Relaxed structures: BaIrPdO6

One point defect at a time was put into BaIrPdO6: Ba interstitial; H interstitial. The perfect cell has 27 atoms. Its lattice was held, and the atoms relaxed.

BaIrPdO6 (P312), spin-polarized, relaxed in r2SCAN:
{"group": "P312", "cell": {"a": 5.228, "c": 5.767}, "sites": [["Ba", "1a", 0, 0, 0], ["Ir", "1f", "2/3", "1/3", 0.5], ["O", "6l", 0.3786, 0.0095, 0.6859], ["Pd", "1d", "1/3", "2/3", 0.5]]}

BaIrPdO6 (P312), spin-polarized, relaxed in r2SCAN+rVV10:
{"group": "P312", "cell": {"a": 5.212, "c": 5.728}, "sites": [["Ba", "1a", 0, 0, 0], ["Ir", "1f", "2/3", "1/3", 0.5], ["O", "6l", 0.3782, 0.0091, 0.6874], ["Pd", "1d", "1/3", "2/3", 0.5]]}

A neutral Ba interstitial in BaIrPdO6 (P312), 27-atom cell, spin-polarized, relaxed in r2SCAN:
{"group": "R32", "cell": {"a": 9.056, "c": 17.3}, "sites": [["Ba", "3b", 0, 0, 0.5], ["Ba", "9e", 0, 0.6155, 0.5], ["Ir", "9d", 0, 0.3318, 0], ["O", "18f", 0.0682, 0.2026, 0.935], ["O", "18f", 0.0767, 0.2198, 0.2617], ["O", "18f", 0.1006, 0.2136, 0.614], ["Pd", "3a", 0, 0, 0], ["Pd", "6c", 0, 0, 0.3204]]}

A neutral Ba interstitial in BaIrPdO6 (P312), 27-atom cell, spin-polarized, relaxed in PBEsol (doubtful):
{"group": "R32", "cell": {"a": 9.061, "c": 16.964}, "sites": [["Ba", "3b", 0, 0, 0.5], ["Ba", "9e", 0, 0.6158, 0.5], ["Ir", "9d", 0, 0.3325, 0], ["O", "18f", 0.063, 0.1998, 0.9333], ["O", "18f", 0.0728, 0.2186, 0.2601], ["O", "18f", 0.1022, 0.2136, 0.6142], ["Pd", "3a", 0, 0, 0], ["Pd", "6c", 0, 0, 0.3196]]}

A neutral Ba interstitial in BaIrPdO6 (P312), 27-atom cell, spin-polarized, relaxed in r2SCAN+rVV10:
{"group": "R32", "cell": {"a": 9.027, "c": 17.183}, "sites": [["Ba", "3b", 0, 0, 0.5], ["Ba", "9e", 0, 0.6168, 0.5], ["Ir", "9d", 0, 0.3314, 0], ["O", "18f", 0.0664, 0.2014, 0.934], ["O", "18f", 0.0761, 0.2207, 0.2605], ["O", "18f", 0.1029, 0.2139, 0.6148], ["Pd", "3a", 0, 0, 0], ["Pd", "6c", 0, 0, 0.3192]]}

A neutral H interstitial in BaIrPdO6 (P312), 27-atom cell, spin-polarized, relaxed in r2SCAN:
28
Lattice="2.6142 -4.528 -5.7666 -5.2285 0 -5.7666 2.6142 4.528 -5.7666" pbc="T T T"
O -0.925 -1.693 -13.307
O -1 1.6 -13.322
O 1.948 0.051 -13.219
Ba -0.02 -0.023 -11.432
Ba 5.085 -0.002 -11.291
O 3.166 0.016 -9.654
O -1.591 -2.841 -9.623
O 0.896 -1.691 -9.572
O -1.983 0.049 -9.638
O 0.986 1.666 -9.612
O -1.618 2.841 -9.639
Pd -2.647 -1.544 -8.607
Ir 2.586 1.492 -8.56
Ir -2.601 1.552 -8.618
Ir -0.007 -3.011 -8.508
Pd 2.589 -1.523 -8.543
Pd 0.009 3.031 -8.535
O -3.619 -0.002 -7.651
O -0.999 -1.71 -7.464
O 1.961 0.052 -7.452
O -1.013 1.684 -7.483
O 1.725 2.855 -7.498
O 1.605 -2.877 -7.445
Ba -0.003 0.026 -5.695
O 0.929 -1.764 -3.929
O 0.928 1.674 -3.9
O -1.938 0.08 -3.828
H 0.78 0.013 -2.408

A neutral H interstitial in BaIrPdO6 (P312), 27-atom cell, spin-polarized, relaxed in PBEsol:
28
Lattice="2.6157 -4.5305 -5.6548 -5.2314 0 -5.6548 2.6157 4.5305 -5.6548" pbc="T T T"
O -0.944 -1.745 -13.022
O -0.998 1.604 -13.047
O 1.965 0.043 -12.935
Ba -0.003 -0.016 -11.212
Ba 5.077 0.011 -11.078
O -1.584 -2.837 -9.457
O 3.157 0.004 -9.487
O -2.035 0.069 -9.485
O -1.615 2.845 -9.454
O 0.909 -1.689 -9.401
O 0.987 1.68 -9.446
Pd -2.644 -1.547 -8.441
Pd 2.585 -1.523 -8.371
Ir 2.591 1.492 -8.399
Ir -2.591 1.552 -8.449
Pd 0.021 3.038 -8.365
Ir -0.009 -3.01 -8.34
O -3.617 0.003 -7.502
O 1.604 -2.859 -7.27
O -1.013 -1.715 -7.299
O 1.959 0.04 -7.295
O -1.022 1.695 -7.328
O 1.723 2.859 -7.334
Ba -0.002 0.009 -5.58
O 0.937 -1.764 -3.871
O -1.925 0.069 -3.758
O 0.932 1.662 -3.816
H 0.787 0.032 -2.406

A neutral H interstitial in BaIrPdO6 (P312), 27-atom cell, spin-polarized, relaxed in r2SCAN+rVV10:
28
Lattice="2.6058 -4.5133 -5.7277 -5.2115 0 -5.7277 2.6058 4.5133 -5.7277" pbc="T T T"
O -0.921 -1.685 -13.209
O -0.993 1.593 -13.227
O 1.942 0.049 -13.118
Ba -0.02 -0.023 -11.354
Ba 5.071 -0.003 -11.213
O -1.583 -2.831 -9.567
O -1.979 0.047 -9.586
O 3.149 0.013 -9.6
O 0.981 1.661 -9.554
O -1.608 2.833 -9.581
O 0.894 -1.683 -9.512
Pd -2.638 -1.538 -8.551
Ir -2.592 1.546 -8.561
Pd 2.581 -1.518 -8.483
Ir 2.579 1.486 -8.502
Pd 0.012 3.021 -8.476
Ir -0.006 -3 -8.447
O -3.614 -0.002 -7.598
O 1.602 -2.867 -7.382
O -1 -1.703 -7.404
O 1.955 0.05 -7.39
O -1.007 1.677 -7.425
O 1.723 2.847 -7.438
Ba -0.005 0.023 -5.657
O 0.927 -1.759 -3.915
O 0.923 1.669 -3.882
O -1.928 0.08 -3.806
H 0.767 0.014 -2.396
